Relaxed structures: ScS

In ScS, a fraction x of the Sc atoms was replaced by Y. Every composition used one cell of 8 atoms with 4 of these sites, and the atoms and the lattice relaxed.

ScS (Fm-3m), relaxed in mBEEF (VASP):
{"group": "Fm-3m", "cell": {"a": 5.236}, "sites": [["S", "4b", 0, 0, 0.5], ["Sc", "4a", 0, 0, 0]]}

ScS (Fm-3m), relaxed in revTPSS (VASP):
{"group": "Fm-3m", "cell": {"a": 5.2}, "sites": [["S", "4b", 0, 0, 0.5], ["Sc", "4a", 0, 0, 0]]}

YSc3S4 (Pm-3m), relaxed in r2SCAN (VASP):
{"group": "Pm-3m", "cell": {"a": 5.311}, "sites": [["S", "1b", 0.5, 0.5, 0.5], ["S", "3d", 0, 0, 0.5], ["Sc", "3c", 0, 0.5, 0.5], ["Y", "1a", 0, 0, 0]]}

YSc3S4 (Pm-3m), relaxed in mBEEF (VASP):
{"group": "Pm-3m", "cell": {"a": 5.32}, "sites": [["S", "1b", 0.5, 0.5, 0.5], ["S", "3d", 0, 0, 0.5], ["Sc", "3c", 0, 0.5, 0.5], ["Y", "1a", 0, 0, 0]]}

YSc3S4 (Pm-3m), relaxed in revTPSS (VASP):
{"group": "Pm-3m", "cell": {"a": 5.294}, "sites": [["S", "1b", 0.5, 0.5, 0.5], ["S", "3d", 0, 0, 0.5], ["Sc", "3c", 0, 0.5, 0.5], ["Y", "1a", 0, 0, 0]]}

YScS2 (P4/mmm), relaxed in r2SCAN (VASP):
{"group": "P4/mmm", "cell": {"a": 3.814, "c": 5.39}, "sites": [["S", "1b", 0, 0, 0.5], ["S", "1c", 0.5, 0.5, 0], ["Sc", "1d", 0.5, 0.5, 0.5], ["Y", "1a", 0, 0, 0]]}

YScS2 (P4/mmm), relaxed in LDA (VASP):
{"group": "P4/mmm", "cell": {"a": 3.738, "c": 5.284}, "sites": [["S", "1b", 0, 0, 0.5], ["S", "1c", 0.5, 0.5, 0], ["Sc", "1d", 0.5, 0.5, 0.5], ["Y", "1a", 0, 0, 0]]}

YScS2 (P4/mmm), relaxed in mBEEF (VASP):
{"group": "P4/mmm", "cell": {"a": 3.819, "c": 5.396}, "sites": [["S", "1b", 0, 0, 0.5], ["S", "1c", 0.5, 0.5, 0], ["Sc", "1d", 0.5, 0.5, 0.5], ["Y", "1a", 0, 0, 0]]}

YScS2 (P4/mmm), relaxed in revTPSS (VASP):
{"group": "P4/mmm", "cell": {"a": 3.803, "c": 5.375}, "sites": [["S", "1b", 0, 0, 0.5], ["S", "1c", 0.5, 0.5, 0], ["Sc", "1d", 0.5, 0.5, 0.5], ["Y", "1a", 0, 0, 0]]}

Y3ScS4 (Pm-3m), relaxed in r2SCAN (VASP):
{"group": "Pm-3m", "cell": {"a": 5.462}, "sites": [["S", "1a", 0, 0, 0], ["S", "3c", 0, 0.5, 0.5], ["Sc", "1b", 0.5, 0.5, 0.5], ["Y", "3d", 0, 0, 0.5]]}

Y3ScS4 (Pm-3m), relaxed in mBEEF (VASP):
{"group": "Pm-3m", "cell": {"a": 5.469}, "sites": [["S", "1a", 0, 0, 0], ["S", "3c", 0, 0.5, 0.5], ["Sc", "1b", 0.5, 0.5, 0.5], ["Y", "3d", 0, 0, 0.5]]}

Y3ScS4 (Pm-3m), relaxed in revTPSS (VASP):
{"group": "Pm-3m", "cell": {"a": 5.449}, "sites": [["S", "1a", 0, 0, 0], ["S", "3c", 0, 0.5, 0.5], ["Sc", "1b", 0.5, 0.5, 0.5], ["Y", "3d", 0, 0, 0.5]]}

YS (Fm-3m), relaxed in r2SCAN (VASP):
{"group": "Fm-3m", "cell": {"a": 5.524}, "sites": [["S", "4b", 0, 0, 0.5], ["Y", "4a", 0, 0, 0]]}

YS (Fm-3m), relaxed in mBEEF (VASP):
{"group": "Fm-3m", "cell": {"a": 5.531}, "sites": [["S", "4b", 0, 0, 0.5], ["Y", "4a", 0, 0, 0]]}

YS (Fm-3m), relaxed in revTPSS (VASP):
{"group": "Fm-3m", "cell": {"a": 5.512}, "sites": [["S", "4b", 0, 0, 0.5], ["Y", "4a", 0, 0, 0]]}
